Relaxed structures: Hf2ZrNi4Sb4

In Hf2ZrNi4Sb4, a fraction x of the Hf atoms was replaced by Ti. Every composition used one cell of 11 atoms with 2 of these sites, and the atoms and the lattice relaxed.

Hf2ZrNi4Sb4 (I-42m), relaxed in HSE06 (our DFT code):
{"group": "I-42m", "cell": {"a": 6.039, "c": 11.922}, "sites": [["Hf", "4d", 0, 0.5, 0.25], ["Ni", "8i", 0.2413, 0.2413, 0.8711], ["Sb", "4c", 0, 0.5, 0], ["Sb", "4e", 0, 0, 0.2619], ["Zr", "2a", 0, 0, 0]]}

Hf2ZrNi4Sb4 (I-42m), relaxed in N12 (VASP):
{"group": "I-42m", "cell": {"a": 5.983, "c": 11.812}, "sites": [["Hf", "4d", 0, 0.5, 0.25], ["Ni", "8i", 0.2425, 0.2425, 0.8712], ["Sb", "4c", 0, 0.5, 0], ["Sb", "4e", 0, 0, 0.262], ["Zr", "2a", 0, 0, 0]]}

Hf2ZrNi4Sb4 (I-42m), relaxed in r2SCAN+rVV10 (our DFT code):
{"group": "I-42m", "cell": {"a": 6.032, "c": 11.898}, "sites": [["Hf", "4d", 0, 0.5, 0.25], ["Ni", "8i", 0.2401, 0.2401, 0.8705], ["Sb", "4c", 0, 0.5, 0], ["Sb", "4e", 0, 0, 0.2635], ["Zr", "2a", 0, 0, 0]]}

HfTiZrNi4Sb4 (I-4), relaxed in PBEsol (our DFT code):
{"group": "I-4", "cell": {"a": 5.969, "c": 11.757}, "sites": [["Hf", "2c", 0, 0.5, 0.25], ["Ni", "8g", 0.2358, 0.2448, 0.8689], ["Sb", "4e", 0, 0, 0.2638], ["Sb", "4f", 0, 0.5, 0.5014], ["Ti", "2d", 0, 0.5, 0.75], ["Zr", "2a", 0, 0, 0]]}

HfTiZrNi4Sb4 (I-4), relaxed in r2SCAN (our DFT code):
{"group": "I-4", "cell": {"a": 6.007, "c": 11.839}, "sites": [["Hf", "2c", 0, 0.5, 0.25], ["Ni", "8g", 0.2354, 0.245, 0.8684], ["Sb", "4e", 0, 0, 0.2634], ["Sb", "4f", 0, 0.5, 0.5013], ["Ti", "2d", 0, 0.5, 0.75], ["Zr", "2a", 0, 0, 0]]}

HfTiZrNi4Sb4 (I-4), relaxed in N12 (VASP):
{"group": "I-4", "cell": {"a": 5.938, "c": 11.712}, "sites": [["Hf", "2c", 0, 0.5, 0.25], ["Ni", "8g", 0.2386, 0.2467, 0.8696], ["Sb", "4e", 0, 0, 0.2622], ["Sb", "4f", 0, 0.5, 0.5014], ["Ti", "2d", 0, 0.5, 0.75], ["Zr", "2a", 0, 0, 0]]}

HfTiZrNi4Sb4 (I-4), relaxed in r2SCAN+rVV10 (our DFT code):
{"group": "I-4", "cell": {"a": 5.987, "c": 11.793}, "sites": [["Hf", "2c", 0, 0.5, 0.25], ["Ni", "8g", 0.2357, 0.2452, 0.8687], ["Sb", "4e", 0, 0, 0.2637], ["Sb", "4f", 0, 0.5, 0.5013], ["Ti", "2d", 0, 0.5, 0.75], ["Zr", "2a", 0, 0, 0]]}

Ti2ZrNi4Sb4 (I-42m), relaxed in PBEsol (our DFT code):
{"group": "I-42m", "cell": {"a": 5.918, "c": 11.649}, "sites": [["Ni", "8i", 0.2407, 0.2407, 0.8676], ["Sb", "4c", 0, 0.5, 0], ["Sb", "4e", 0, 0, 0.264], ["Ti", "4d", 0, 0.5, 0.25], ["Zr", "2a", 0, 0, 0]]}

Ti2ZrNi4Sb4 (I-42m), relaxed in r2SCAN (our DFT code):
{"group": "I-42m", "cell": {"a": 5.955, "c": 11.733}, "sites": [["Ni", "8i", 0.2406, 0.2406, 0.8671], ["Sb", "4c", 0, 0.5, 0], ["Sb", "4e", 0, 0, 0.2636], ["Ti", "4d", 0, 0.5, 0.25], ["Zr", "2a", 0, 0, 0]]}
